Crystal record: IrNiCuAlGa2 (I4mm)

This crystal was modelled from IrNiCuAl3 (Cmm2; itself made from NiAl by substitution) by replacing 66.7% of the Al by Ga in an ordered pattern.

The geometry is from r2SCAN (VASP, 500 eV cutoff) under symmetry constraints. Values from the machine-learned potential SevenNet-0 follow a separate relaxation.

Computing times, on virtual CPUs of a shared Intel Xeon server
Method | k-points | One run
r2SCAN (VASP) | 7×7×7 | not given
r2SCAN (GPAW) | 7×7×7 | 16 min on 8 CPUs
v2-sregTM (VASP) | 7×7×7 | not given
SevenNet-0 | n/a | 1.2 s on 1 CPU
One run is the wall time to compute the 12-atom cell from scratch, at fixed geometry with those k-points, plus any analysis of its bands, orbitals and charges, which differs between methods.

The properties listed below are for a state with no moment on Ni. The density of states is a broadened average over interpolated bands, and can be 20% or more from the value at the Fermi level itself.

The crystal is tetragonal (I4mm). Its primitive cell in fractional coordinates:
a, b, c = 4.22, 4.22, 9.191 Å; α, β, γ = 103.27°, 103.27°, 90°
Ga 0.0091 0.0091 0.0183
Ga 0.329 0.329 0.658
Ga 0.8306 0.8306 0.6613
Ga 0.6617 0.6617 0.3235
Al 0.5055 0.5055 0.0111
Al 0.1628 0.1628 0.3255
Ni 0.0861 0.5861 0.1723
Ni 0.5861 0.0861 0.1723
Cu 0.2453 0.7453 0.4906
Cu 0.7453 0.2453 0.4906
Ir 0.4192 0.9192 0.8383
Ir 0.9192 0.4192 0.8383

At 0 K, SevenNet-0 finds it unstable, with imaginary vibration at the zone centre (down to 32i cm⁻¹). Its r2SCAN energy of mixing from IrNiCuAl3 and IrNiCuGa3 in the P4mm structure is +9 meV/atom.

Property | Method and value
Formation energy (eV/atom) | r2SCAN gives −0.396, SevenNet-0 gives −0.395
Volume per atom (Å³) | r2SCAN gives 12.90, SevenNet-0 gives 13.49
Density of states within 0.4 eV of E_F (states/eV per atom) | r2SCAN gives 0.27

It has no band gap in r2SCAN.